Relaxed structures: Zn3InAlO6

In Zn3InAlO6, one Zn atom in 12 (site 1 of 3) was replaced by Ga or Tl. All runs used one cell of 44 atoms, in which the atoms and the lattice relaxed.

Zn3InAlO6 (R3m), relaxed in r2SCAN:
{"group": "R3m", "cell": {"a": 3.249, "c": 41.282}, "sites": [["Al", "3a", 0, 0, 0.8631], ["In", "3a", 0, 0, 0.9983], ["O", "3a", 0, 0, 0.0877], ["O", "3a", 0, 0, 0.1963], ["O", "3a", 0, 0, 0.3049], ["O", "3a", 0, 0, 0.6916], ["O", "3a", 0, 0, 0.8175], ["O", "3a", 0, 0, 0.9086], ["Zn", "3a", 0, 0, 0.1354], ["Zn", "3a", 0, 0, 0.2575], ["Zn", "3a", 0, 0, 0.7391]]}

Zn3InAlO6 (R3m), relaxed in r2SCAN+D4:
{"group": "R3m", "cell": {"a": 3.24, "c": 41.18}, "sites": [["Al", "3a", 0, 0, 0.1369], ["In", "3a", 0, 0, 0.0017], ["O", "3a", 0, 0, 0.0914], ["O", "3a", 0, 0, 0.1825], ["O", "3a", 0, 0, 0.3084], ["O", "3a", 0, 0, 0.6952], ["O", "3a", 0, 0, 0.8036], ["O", "3a", 0, 0, 0.9123], ["Zn", "3a", 0, 0, 0.2609], ["Zn", "3a", 0, 0, 0.7425], ["Zn", "3a", 0, 0, 0.8647]]}

Ga substituting for Zn (site 1 of 3) in Zn3InAlO6 (R3m), 1 in 12, relaxed in r2SCAN:
{"group": "R3m", "cell": {"a": 6.509, "c": 41.372}, "sites": [["Al", "3a", 0, 0, 0.1366], ["Al", "9b", 0.0002, 0.5001, 0.1368], ["Ga", "3a", 0, 0, 0.2611], ["In", "3a", 0, 0, 0.0019], ["In", "9b", 0.1676, 0.3352, 0.3353], ["O", "3a", 0, 0, 0.0914], ["O", "3a", 0, 0, 0.1824], ["O", "3a", 0, 0, 0.3062], ["O", "3a", 0, 0, 0.6955], ["O", "3a", 0, 0, 0.804], ["O", "3a", 0, 0, 0.912], ["O", "9b", 0.0002, 0.5001, 0.8039], ["O", "9b", 0.0003, 0.5001, 0.0916], ["O", "9b", 0.0007, 0.5003, 0.3084], ["O", "9b", 0.001, 0.5005, 0.1826], ["O", "9b", 0.0156, 0.5078, 0.9129], ["O", "9b", 0.168, 0.3359, 0.0282], ["Zn", "3a", 0, 0, 0.7427], ["Zn", "3a", 0, 0, 0.8643], ["Zn", "9b", 0.0004, 0.5002, 0.8639], ["Zn", "9b", 0.1669, 0.3339, 0.0757], ["Zn", "9b", 0.1684, 0.3368, 0.5947]]}

Ga substituting for Zn (site 1 of 3) in Zn3InAlO6 (R3m), 1 in 12, relaxed in PBEsol:
{"group": "R3m", "cell": {"a": 6.511, "c": 41.381}, "sites": [["Al", "3a", 0, 0, 0.6366], ["Al", "9b", 0.0002, 0.5001, 0.6368], ["Ga", "3a", 0, 0, 0.761], ["In", "3a", 0, 0, 0.5019], ["In", "9b", 0.1676, 0.3351, 0.8353], ["O", "3a", 0, 0, 0.1955], ["O", "3a", 0, 0, 0.304], ["O", "3a", 0, 0, 0.412], ["O", "3a", 0, 0, 0.5912], ["O", "3a", 0, 0, 0.6825], ["O", "3a", 0, 0, 0.8063], ["O", "9b", 0.0002, 0.5001, 0.3039], ["O", "9b", 0.0003, 0.5001, 0.5915], ["O", "9b", 0.0007, 0.5003, 0.8083], ["O", "9b", 0.0009, 0.5005, 0.6827], ["O", "9b", 0.014, 0.507, 0.4128], ["O", "9b", 0.1679, 0.3359, 0.5283], ["Zn", "3a", 0, 0, 0.2426], ["Zn", "3a", 0, 0, 0.3644], ["Zn", "9b", 0.0003, 0.5002, 0.364], ["Zn", "9b", 0.167, 0.3339, 0.5756], ["Zn", "9b", 0.1685, 0.3371, 0.0947]]}

Ga substituting for Zn (site 1 of 3) in Zn3InAlO6 (R3m), 1 in 12, relaxed in r2SCAN+D4:
{"group": "R3m", "cell": {"a": 6.492, "c": 41.272}, "sites": [["Al", "3a", 0, 0, 0.3634], ["Al", "9b", 0.1668, 0.3335, 0.6966], ["Ga", "3a", 0, 0, 0.2389], ["In", "3a", 0, 0, 0.4981], ["In", "9b", 0.0018, 0.5009, 0.498], ["O", "3a", 0, 0, 0.1938], ["O", "3a", 0, 0, 0.3176], ["O", "3a", 0, 0, 0.4086], ["O", "3a", 0, 0, 0.588], ["O", "3a", 0, 0, 0.696], ["O", "3a", 0, 0, 0.8045], ["O", "9b", 0.0026, 0.5013, 0.805], ["O", "9b", 0.1668, 0.3335, 0.0295], ["O", "9b", 0.1668, 0.3336, 0.7417], ["O", "9b", 0.167, 0.334, 0.525], ["O", "9b", 0.1671, 0.3343, 0.6507], ["O", "9b", 0.1743, 0.3487, 0.9205], ["Zn", "3a", 0, 0, 0.6357], ["Zn", "3a", 0, 0, 0.7573], ["Zn", "9b", 0.0005, 0.5003, 0.7577], ["Zn", "9b", 0.0033, 0.5017, 0.2387], ["Zn", "9b", 0.1668, 0.3336, 0.9693]]}

Tl substituting for Zn (site 1 of 3) in Zn3InAlO6 (R3m), 1 in 12, spin-polarized, relaxed in r2SCAN:
{"group": "R3m", "cell": {"a": 6.546, "c": 41.695}, "sites": [["Al", "3a", 0, 0, 0.3632], ["Al", "9b", 0.0013, 0.5007, 0.3638], ["In", "3a", 0, 0, 0.498], ["In", "9b", 0.0026, 0.5013, 0.4961], ["O", "3a", 0, 0, 0.1868], ["O", "3a", 0, 0, 0.318], ["O", "3a", 0, 0, 0.4081], ["O", "3a", 0, 0, 0.5873], ["O", "3a", 0, 0, 0.6979], ["O", "3a", 0, 0, 0.8035], ["O", "9b", 0.0001, 0.5001, 0.6966], ["O", "9b", 0.0056, 0.5028, 0.3189], ["O", "9b", 0.0344, 0.5172, 0.5905], ["O", "9b", 0.1677, 0.3353, 0.742], ["O", "9b", 0.1679, 0.3357, 0.524], ["O", "9b", 0.1691, 0.3381, 0.1373], ["Tl", "3a", 0, 0, 0.2398], ["Zn", "3a", 0, 0, 0.6351], ["Zn", "3a", 0, 0, 0.7562], ["Zn", "9b", 0.0012, 0.5006, 0.2381], ["Zn", "9b", 0.0057, 0.5028, 0.6377], ["Zn", "9b", 0.1676, 0.3351, 0.0904]]}

Tl substituting for Zn (site 1 of 3) in Zn3InAlO6 (R3m), 1 in 12, spin-polarized, relaxed in PBEsol:
{"group": "R3m", "cell": {"a": 6.548, "c": 41.678}, "sites": [["Al", "3a", 0, 0, 0.8632], ["Al", "9b", 0.0013, 0.5006, 0.8638], ["In", "3a", 0, 0, 0.998], ["In", "9b", 0.0027, 0.5014, 0.9962], ["O", "3a", 0, 0, 0.0873], ["O", "3a", 0, 0, 0.1978], ["O", "3a", 0, 0, 0.3035], ["O", "3a", 0, 0, 0.6872], ["O", "3a", 0, 0, 0.8177], ["O", "3a", 0, 0, 0.9082], ["O", "9b", 0.0001, 0.5, 0.1965], ["O", "9b", 0.0056, 0.5028, 0.8187], ["O", "9b", 0.0337, 0.5168, 0.0904], ["O", "9b", 0.1677, 0.3354, 0.2421], ["O", "9b", 0.1678, 0.3356, 0.0241], ["O", "9b", 0.1688, 0.3376, 0.6374], ["Tl", "3a", 0, 0, 0.7399], ["Zn", "3a", 0, 0, 0.135], ["Zn", "3a", 0, 0, 0.2563], ["Zn", "9b", 0.0019, 0.5009, 0.738], ["Zn", "9b", 0.0056, 0.5028, 0.1376], ["Zn", "9b", 0.1675, 0.335, 0.5905]]}
